Relaxed structures: U2Ni2Sn

The amount of Co in U2Ni2Sn was varied, by putting it in place of one Ni atom in cells of 20 and 10 atoms. In each cell the atoms and the lattice relaxed.

Co substituting for Ni in U2Ni2Sn (P4/mbm), 12.5% Co, spin-polarized, relaxed in PBEsol:
{"group": "Imm2", "cell": {"a": 8.003, "b": 9.47, "c": 9.405}, "sites": [["Co", "2b", 0, 0.5, 0.8896], ["Ni", "2a", 0, 0, 0.1131], ["Ni", "2a", 0, 0, 0.3894], ["Ni", "2b", 0, 0.5, 0.6045], ["Ni", "4d", 0, 0.1367, 0.7494], ["Ni", "4d", 0, 0.3598, 0.2505], ["Sn", "4d", 0, 0.2481, 0.0009], ["Sn", "4d", 0, 0.2486, 0.4999], ["U", "4c", 0.2463, 0.5, 0.1068], ["U", "4c", 0.2494, 0.5, 0.3899], ["U", "8e", 0.2459, 0.3606, 0.7521]]}

Co substituting for Ni in U2Ni2Sn (P4/mbm), 25% Co, spin-polarized, relaxed in PBEsol:
10
Lattice="0 0 3.9653 6.687 0.0432 0 0.0432 6.687 0" pbc="T T T"
Sn 0.009 0 0
Ni 2.393 0.972 0
Ni 5.783 2.464 0
Sn 3.365 3.356 0
Ni 0.944 4.269 0
Co 4.324 5.771 0
U 4.303 0.929 1.983
U 0.95 2.415 1.983
U 5.734 4.361 1.983
U 2.479 5.749 1.983
